Ir3Rh3Co10 (C2)

This crystal was modelled from Rh3Co5 (I-4m2) by replacing 50% of the Rh by Ir in an ordered pattern.

Structure relaxed by r2SCAN in the program VASP. Also run on that structure: SOGGA (VASP). Relaxed separately: PBEsol (VASP) and the machine-learned potential PET-OMat-S.

Computing times, on virtual CPUs of a shared Intel Xeon server
Method | k-points | One run
r2SCAN (VASP) | 6×6×6 | not given
r2SCAN (GPAW) | 6×6×6 | 85 min on 8 CPUs
PBEsol (VASP) | 6×6×6 | not given
SOGGA (VASP) | 6×6×6 | not given
PET-OMat-S | n/a | under 1 s on 1 CPU
One run is the wall time to compute the 16-atom cell from scratch, at fixed geometry with those k-points, plus any analysis of its bands, orbitals and charges, which differs between methods.

r2SCAN tends to overstate a metal's moments. SOGGA is a GGA for solids, which keeps the gradient expansion to second order. The density of states is a broadened average over interpolated bands, and can be 20% or more from the value at the Fermi level itself. The spins were started parallel, and another order may lie lower. A review of the runs doubts the formation energy from SOGGA (VASP), as the result may owe much to the strain of another method's geometry.

The crystal is monoclinic (C2). Its primitive cell in extended XYZ format, in Å:
16
Lattice="-3.6503 3.6641 0 -3.6498 -3.6637 0 1.8249 1.8318 7.432" pbc="T T T"
Co -0.005 -0.001 0.001
Co -3.645 0.002 0.001
Co -3.649 3.664 3.705
Co -3.651 0 3.705
Co -1.827 1.83 3.726
Co -5.473 1.834 3.726
Co -5.475 0 1.938
Co -1.825 0 1.94
Co -1.825 3.664 5.495
Co -1.825 0 5.493
Rh -1.829 -1.833 0.001
Rh -5.471 -1.83 0.001
Rh 0 1.832 5.512
Ir -3.65 1.832 1.908
Ir -3.65 -1.832 1.919
Ir -3.65 1.832 5.523

Property | r2SCAN | PBEsol | PET-OMat-S | SOGGA
Formation energy (eV/atom) | 0.006 | 0.053 | 0.051 | n/a
Spin moment per atom (μB) | 1.58 | 0.95 | n/a | 1.16
Volume per atom (Å³) | 12.42 | 11.69 | 12.15 | n/a
Bulk modulus (GPa) | n/a | n/a | 105 | n/a
Density of states within 0.4 eV of E_F (states/eV per atom) | 0.89 | 1.50 | n/a | 1.50

It has no band gap in r2SCAN.

At 0 K, PET-OMat-S finds no imaginary vibration in a supercell of 64 atoms.